Relaxed structures: Cs2SnBr6

One point defect at a time was put into Cs2SnBr6: Br vacancy; Sn vacancy; Cs vacancy. The perfect cell has 36 atoms. Its lattice was held, and the atoms relaxed.

A neutral Br vacancy in Cs2SnBr6 (Fm-3m), 36-atom cell, spin-polarized, relaxed in PBEsol (VASP):
{"group": "P4mm", "cell": {"a": 10.807, "c": 10.807}, "sites": [["Br", "1a", 0, 0, 0.2428], ["Br", "1a", 0, 0, 0.7535], ["Br", "1b", 0.5, 0.5, 0.7417], ["Br", "2c", 0, 0.5, 0.2561], ["Br", "2c", 0, 0.5, 0.7419], ["Br", "4e", 0, 0.2436, 0.9986], ["Br", "4e", 0, 0.2564, 0.5007], ["Br", "4f", 0.2441, 0.5, 0.4974], ["Br", "4f", 0.2525, 0.5, 0.0135], ["Cs", "4d", 0.2428, 0.2428, 0.25], ["Cs", "4d", 0.2492, 0.2492, 0.7517], ["Sn", "1a", 0, 0, 0.9972], ["Sn", "1b", 0.5, 0.5, 0.9812], ["Sn", "2c", 0, 0.5, 0.4987]]}

A neutral Sn vacancy in Cs2SnBr6 (Fm-3m), 36-atom cell, spin-polarized, relaxed in PBEsol (VASP) (doubtful: the run may have ended in a false, metastable or unconverged electronic or spin state):
{"group": "C2", "cell": {"a": 15.284, "b": 15.284, "c": 10.807, "beta": 90.0}, "sites": [["Br", "4c", 0.0015, 0.0175, 0.2404], ["Br", "4c", 0.0046, 0.5061, 0.2572], ["Br", "4c", 0.1082, 0.0564, 0.4466], ["Br", "4c", 0.1205, 0.3828, 0.5035], ["Br", "4c", 0.1217, 0.6267, 0.5038], ["Br", "4c", 0.1244, 0.6351, 0.0044], ["Br", "4c", 0.1262, 0.3721, 0.0071], ["Br", "4c", 0.131, 0.1302, 0.9969], ["Br", "4c", 0.131, 0.8767, 0.995], ["Br", "4c", 0.135, 0.8786, 0.5029], ["Br", "4c", 0.249, 0.256, 0.7582], ["Br", "4c", 0.25, 0.7493, 0.7555], ["Cs", "4c", 0.0007, 0.2557, 0.2435], ["Cs", "4c", 0.0022, 0.7673, 0.258], ["Cs", "4c", 0.236, 0.4987, 0.7702], ["Cs", "4c", 0.2495, 0.0021, 0.7459], ["Sn", "2b", 0, 0.5049, 0.5], ["Sn", "4c", 0.2492, 0.7519, 0.9986]]}

A neutral Cs vacancy in Cs2SnBr6 (Fm-3m), 36-atom cell, spin-polarized, relaxed in PBEsol (VASP):
{"group": "P-43m", "cell": {"a": 10.807}, "sites": [["Br", "12i", 0.0067, 0.2486, 0.7514], ["Br", "12i", 0.2474, 0.2474, 0.5081], ["Cs", "1a", 0, 0, 0], ["Cs", "3c", 0, 0.5, 0.5], ["Cs", "3d", 0, 0, 0.5], ["Sn", "4e", 0.2509, 0.2509, 0.7491]]}
